Relaxed structures: InGaAlAs3

One point defect at a time was put into InGaAlAs3: In-on-Ga antisite; In-on-As antisite (next to 1 Al and 3 In); Al-on-As antisite (next to 3 Al and 1 Ga). The perfect cell has 24 atoms. Its lattice was held, and the atoms relaxed.

A neutral In-on-Ga antisite in InGaAlAs3 (P3m1), 24-atom cell, relaxed in PBE (VASP):
{"group": "P3m1", "cell": {"a": 8.324, "c": 10.222}, "sites": [["Al", "1b", "1/3", "2/3", 0.26], ["Al", "3d", 0.3356, 0.1678, 0.2537], ["As", "1a", 0, 0, 0.3178], ["As", "1b", "1/3", "2/3", 0.0207], ["As", "1c", "2/3", "1/3", 0.652], ["As", "3d", 0.1735, 0.347, 0.6595], ["As", "3d", 0.336, 0.168, 0.0129], ["As", "3d", 0.5002, 0.0005, 0.3326], ["Ga", "3d", 0.0008, 0.5004, 0.5766], ["In", "1a", 0, 0, 0.5763], ["In", "1c", "2/3", "1/3", 0.9107], ["In", "3d", 0.1679, 0.3358, 0.9189]]}

A neutral In-on-As antisite (next to 1 Al and 3 In) in InGaAlAs3 (P3m1), 24-atom cell, relaxed in PBE (VASP):
{"group": "P3m1", "cell": {"a": 8.324, "c": 10.222}, "sites": [["Al", "1a", 0, 0, 0.2863], ["Al", "3d", 0.5003, 0.0006, 0.256], ["As", "1b", "1/3", "2/3", 0.6656], ["As", "1c", "2/3", "1/3", 0.3255], ["As", "3d", 0.17, 0.34, 0.3378], ["As", "3d", 0.3368, 0.1684, 0.6444], ["As", "3d", 0.5023, 0.0046, 0.0137], ["Ga", "1c", "2/3", "1/3", 0.5665], ["Ga", "3d", 0.1706, 0.3412, 0.5796], ["In", "1a", 0, 0, 0.0362], ["In", "1b", "1/3", "2/3", 0.9237], ["In", "3d", 0.3356, 0.1678, 0.9006]]}

A neutral Al-on-As antisite (next to 3 Al and 1 Ga) in InGaAlAs3 (P3m1), 24-atom cell, relaxed in PBE (VASP):
{"group": "P3m1", "cell": {"a": 8.324, "c": 10.222}, "sites": [["Al", "1a", 0, 0, 0.3327], ["Al", "1b", "1/3", "2/3", 0.2571], ["Al", "3d", 0.3463, 0.1732, 0.2522], ["As", "1b", "1/3", "2/3", 0.0188], ["As", "1c", "2/3", "1/3", 0.6472], ["As", "3d", 0.0025, 0.5013, 0.3351], ["As", "3d", 0.1665, 0.333, 0.6579], ["As", "3d", 0.3382, 0.1691, 0.0131], ["Ga", "1a", 0, 0, 0.5748], ["Ga", "3d", 0.0036, 0.5018, 0.5797], ["In", "1c", "2/3", "1/3", 0.904], ["In", "3d", 0.1677, 0.3355, 0.9171]]}
